Co2Ni2IrAl5 (C2/m)

Co2Ni2IrAl5 was derived from Co2Ni3Al5 (C2/m; itself made from NiAl by substitution) by replacing 33.3% of the Ni by Ir in an ordered pattern.

Method
Structure relaxed by r2SCAN in our DFT code. Relaxed separately: the hybrid HSE06 (our DFT code) and the machine-learned potential MACE-MPA-0.

Computing times, on virtual CPUs of a shared AMD EPYC server
Method | k-points | One run
r2SCAN (our DFT code) | 8×8×6 | 1.8 min on 1 CPU
r2SCAN (VASP) | 8×8×6 | not given
MS2 (VASP) | 8×8×6 | not given
OFR2 (VASP) | 8×8×6 | not given
HSE06 (our DFT code) | 8×8×6 | 63 s on 8 CPUs
MACE-MPA-0 | n/a | under 1 s on 1 CPU
One run is the wall time to compute the 10-atom cell from scratch, at fixed geometry with those k-points, plus any analysis of its bands, orbitals and charges, which differs between methods.

The properties listed below are for a state with no moment on Co or Ni. HSE06 tends to make a metal's bands too wide and its moments too large, so a GGA is often nearer to measurement. The density of states is a broadened average over interpolated bands, and can be 20% or more from the value at the Fermi level itself.

Structure
The crystal is monoclinic (C2/m). Its primitive cell in fractional coordinates:
a, b, c = 6.339, 6.339, 5.009 Å; α, β, γ = 103.48°, 103.48°, 37.89°
Al 0.6033 0.6033 0.8918
Al 0.7967 0.7967 0.6945
Al 0 0 0.5
Al 0.2033 0.2033 0.3055
Al 0.3967 0.3967 0.1082
Co 0.4007 0.4007 0.6081
Co 0.5993 0.5993 0.3919
Ir 0 0 0
Ni 0.199 0.199 0.7887
Ni 0.801 0.801 0.2113

Stability
At 0 K, MACE-MPA-0 finds no imaginary vibration in a supercell of 80 atoms. Its r2SCAN energy of mixing from Co2Ni3Al5 and Co2Ir3Al5 in the C2/m structure is +4 meV/atom.

Properties
Formation energy (eV/atom): r2SCAN gives −0.672, HSE06 gives −0.671, MACE-MPA-0 gives −0.687
Volume per atom (Å³): r2SCAN gives 11.98, HSE06 gives 11.91, MACE-MPA-0 gives 12.29
Bulk modulus (GPa): MACE-MPA-0 gives 189
Density of states within 0.4 eV of E_F (states/eV per atom): r2SCAN gives 0.46, HSE06 gives 0.27

It has no band gap in r2SCAN, and the states at the Fermi level are mainly Co d and Ni d. It has none in HSE06 either.